Relaxed structures: Sc3NiCu2

Biaxial strain was applied to Sc3NiCu2 in the (001) plane. Positive strain is tensile. The atoms and the rest of the lattice relaxed, so that the only stress is the imposed one.

Sc3NiCu2 (Cmmm), relaxed in HSE06:
{"group": "Cmmm", "cell": {"a": 4.581, "b": 13.668, "c": 3.221}, "sites": [["Cu", "4j", 0, 0.1653, 0.5], ["Ni", "2c", 0, 0.5, 0.5], ["Sc", "2a", 0, 0, 0], ["Sc", "4i", 0, 0.3382, 0]]}

Sc3NiCu2 (Cmmm), -3% biaxial strain in the (001) plane, relaxed in r2SCAN:
{"group": "Cmmm", "cell": {"a": 4.406, "b": 13.165, "c": 3.312}, "sites": [["Cu", "4j", 0, 0.1659, 0.5], ["Ni", "2c", 0, 0.5, 0.5], ["Sc", "2a", 0, 0, 0], ["Sc", "4i", 0, 0.337, 0]]}

Sc3NiCu2 (Cmmm), -3% biaxial strain in the (001) plane, relaxed in PBEsol:
{"group": "Cmmm", "cell": {"a": 4.369, "b": 13.045, "c": 3.29}, "sites": [["Cu", "4j", 0, 0.1671, 0.5], ["Ni", "2c", 0, 0.5, 0.5], ["Sc", "2a", 0, 0, 0], ["Sc", "4i", 0, 0.3372, 0]]}

Sc3NiCu2 (Cmmm), -3% biaxial strain in the (001) plane, relaxed in r2SCAN+rVV10:
{"group": "Cmmm", "cell": {"a": 4.39, "b": 13.119, "c": 3.301}, "sites": [["Cu", "4j", 0, 0.166, 0.5], ["Ni", "2c", 0, 0.5, 0.5], ["Sc", "2a", 0, 0, 0], ["Sc", "4i", 0, 0.3369, 0]]}

Sc3NiCu2 (Cmmm), -3% biaxial strain in the (001) plane, relaxed in HSE06:
{"group": "Cmmm", "cell": {"a": 4.445, "b": 13.263, "c": 3.319}, "sites": [["Cu", "4j", 0, 0.1654, 0.5], ["Ni", "2c", 0, 0.5, 0.5], ["Sc", "2a", 0, 0, 0], ["Sc", "4i", 0, 0.3384, 0]]}

Sc3NiCu2 (Cmmm), -1.5% biaxial strain in the (001) plane, relaxed in r2SCAN:
{"group": "Cmmm", "cell": {"a": 4.474, "b": 13.369, "c": 3.262}, "sites": [["Cu", "4j", 0, 0.1662, 0.5], ["Ni", "2c", 0, 0.5, 0.5], ["Sc", "2a", 0, 0, 0], ["Sc", "4i", 0, 0.3373, 0]]}

Sc3NiCu2 (Cmmm), -1.5% biaxial strain in the (001) plane, relaxed in PBEsol:
{"group": "Cmmm", "cell": {"a": 4.436, "b": 13.247, "c": 3.238}, "sites": [["Cu", "4j", 0, 0.1674, 0.5], ["Ni", "2c", 0, 0.5, 0.5], ["Sc", "2a", 0, 0, 0], ["Sc", "4i", 0, 0.3376, 0]]}

Sc3NiCu2 (Cmmm), -1.5% biaxial strain in the (001) plane, relaxed in r2SCAN+rVV10:
{"group": "Cmmm", "cell": {"a": 4.457, "b": 13.322, "c": 3.251}, "sites": [["Cu", "4j", 0, 0.1662, 0.5], ["Ni", "2c", 0, 0.5, 0.5], ["Sc", "2a", 0, 0, 0], ["Sc", "4i", 0, 0.3372, 0]]}

Sc3NiCu2 (Cmmm), -1.5% biaxial strain in the (001) plane, relaxed in HSE06:
{"group": "Cmmm", "cell": {"a": 4.514, "b": 13.468, "c": 3.267}, "sites": [["Cu", "4j", 0, 0.1654, 0.5], ["Ni", "2c", 0, 0.5, 0.5], ["Sc", "2a", 0, 0, 0], ["Sc", "4i", 0, 0.3384, 0]]}

Sc3NiCu2 (Cmmm), +1.5% biaxial strain in the (001) plane, relaxed in r2SCAN:
{"group": "Cmmm", "cell": {"a": 4.61, "b": 13.776, "c": 3.16}, "sites": [["Cu", "4j", 0, 0.167, 0.5], ["Ni", "2c", 0, 0.5, 0.5], ["Sc", "2a", 0, 0, 0], ["Sc", "4i", 0, 0.3379, 0]]}

Sc3NiCu2 (Cmmm), +1.5% biaxial strain in the (001) plane, relaxed in PBEsol:
{"group": "Cmmm", "cell": {"a": 4.572, "b": 13.65, "c": 3.134}, "sites": [["Cu", "4j", 0, 0.1687, 0.5], ["Ni", "2c", 0, 0.5, 0.5], ["Sc", "2a", 0, 0, 0], ["Sc", "4i", 0, 0.3384, 0]]}

Sc3NiCu2 (Cmmm), +1.5% biaxial strain in the (001) plane, relaxed in r2SCAN+rVV10:
{"group": "Cmmm", "cell": {"a": 4.593, "b": 13.728, "c": 3.148}, "sites": [["Cu", "4j", 0, 0.167, 0.5], ["Ni", "2c", 0, 0.5, 0.5], ["Sc", "2a", 0, 0, 0], ["Sc", "4i", 0, 0.3378, 0]]}

Sc3NiCu2 (Cmmm), +1.5% biaxial strain in the (001) plane, relaxed in HSE06:
{"group": "Cmmm", "cell": {"a": 4.651, "b": 13.878, "c": 3.185}, "sites": [["Cu", "4j", 0, 0.1658, 0.5], ["Ni", "2c", 0, 0.5, 0.5], ["Sc", "2a", 0, 0, 0], ["Sc", "4i", 0, 0.3385, 0]]}

Sc3NiCu2 (Cmmm), +3% biaxial strain in the (001) plane, relaxed in r2SCAN:
{"group": "Cmmm", "cell": {"a": 4.678, "b": 13.979, "c": 3.118}, "sites": [["Cu", "4j", 0, 0.1677, 0.5], ["Ni", "2c", 0, 0.5, 0.5], ["Sc", "2a", 0, 0, 0], ["Sc", "4i", 0, 0.3381, 0]]}

Sc3NiCu2 (Cmmm), +3% biaxial strain in the (001) plane, relaxed in PBEsol:
{"group": "Cmmm", "cell": {"a": 4.639, "b": 13.852, "c": 3.089}, "sites": [["Cu", "4j", 0, 0.1693, 0.5], ["Ni", "2c", 0, 0.5, 0.5], ["Sc", "2a", 0, 0, 0], ["Sc", "4i", 0, 0.3386, 0]]}

Sc3NiCu2 (Cmmm), +3% biaxial strain in the (001) plane, relaxed in r2SCAN+rVV10:
{"group": "Cmmm", "cell": {"a": 4.661, "b": 13.931, "c": 3.106}, "sites": [["Cu", "4j", 0, 0.1677, 0.5], ["Ni", "2c", 0, 0.5, 0.5], ["Sc", "2a", 0, 0, 0], ["Sc", "4i", 0, 0.338, 0]]}

Sc3NiCu2 (Cmmm), +3% biaxial strain in the (001) plane, relaxed in HSE06:
{"group": "Cmmm", "cell": {"a": 4.72, "b": 14.083, "c": 3.154}, "sites": [["Cu", "4j", 0, 0.1669, 0.5], ["Ni", "2c", 0, 0.5, 0.5], ["Sc", "2a", 0, 0, 0], ["Sc", "4i", 0, 0.3393, 0]]}

Sc3NiCu2 (Cmmm), +3% biaxial strain in the (001) plane, other dimensions held, relaxed in r2SCAN:
{"group": "Cmmm", "cell": {"a": 4.678, "b": 13.979, "c": 3.208}, "sites": [["Cu", "4j", 0, 0.1665, 0.5], ["Ni", "2c", 0, 0.5, 0.5], ["Sc", "2a", 0, 0, 0], ["Sc", "4i", 0, 0.3383, 0]]}

Sc3NiCu2 (Cmmm), +3% biaxial strain in the (001) plane, other dimensions held, relaxed in PBEsol:
{"group": "Cmmm", "cell": {"a": 4.639, "b": 13.852, "c": 3.185}, "sites": [["Cu", "4j", 0, 0.1684, 0.5], ["Ni", "2c", 0, 0.5, 0.5], ["Sc", "2a", 0, 0, 0], ["Sc", "4i", 0, 0.3388, 0]]}

Sc3NiCu2 (Cmmm), +3% biaxial strain in the (001) plane, other dimensions held, relaxed in r2SCAN+rVV10:
{"group": "Cmmm", "cell": {"a": 4.661, "b": 13.931, "c": 3.197}, "sites": [["Cu", "4j", 0, 0.1665, 0.5], ["Ni", "2c", 0, 0.5, 0.5], ["Sc", "2a", 0, 0, 0], ["Sc", "4i", 0, 0.3381, 0]]}

Sc3NiCu2 (Cmmm), +3% biaxial strain in the (001) plane, other dimensions held, relaxed in HSE06:
{"group": "Cmmm", "cell": {"a": 4.72, "b": 14.083, "c": 3.219}, "sites": [["Cu", "4j", 0, 0.1657, 0.5], ["Ni", "2c", 0, 0.5, 0.5], ["Sc", "2a", 0, 0, 0], ["Sc", "4i", 0, 0.3392, 0]]}
